Relaxed structures: Mo3CrN4

Hydrostatic pressure was applied to Mo3CrN4. The atoms and the lattice relaxed at each pressure.

Mo3CrN4 (C2/m), at 5 GPa, spin-polarized, relaxed in PBEsol:
{"group": "C2/m", "cell": {"a": 4.834, "b": 2.787, "c": 10.962, "beta": 90.0}, "sites": [["Cr", "2a", 0, 0, 0], ["Mo", "2c", 0, 0, 0.5], ["Mo", "4i", 0, 0, 0.2415], ["N", "4i", 0.1665, 0.5, 0.6293], ["N", "4i", 0.1668, 0.5, 0.1118]]}

Mo3CrN4 (C2/m), at 10 GPa, spin-polarized, relaxed in PBEsol:
{"group": "C2/m", "cell": {"a": 4.81, "b": 2.773, "c": 10.931, "beta": 90.01}, "sites": [["Cr", "2a", 0, 0, 0], ["Mo", "2c", 0, 0, 0.5], ["Mo", "4i", 0, 0, 0.7585], ["N", "4i", 0.1665, 0.5, 0.6294], ["N", "4i", 0.1668, 0.5, 0.1116]]}

Mo3CrN4 (C2/m), at 15 GPa, spin-polarized, relaxed in PBEsol:
{"group": "C2/m", "cell": {"a": 4.787, "b": 2.76, "c": 10.902, "beta": 90.01}, "sites": [["Cr", "2a", 0, 0, 0], ["Mo", "2c", 0, 0, 0.5], ["Mo", "4i", 0.0001, 0, 0.7586], ["N", "4i", 0.1665, 0.5, 0.6295], ["N", "4i", 0.1667, 0.5, 0.1114]]}
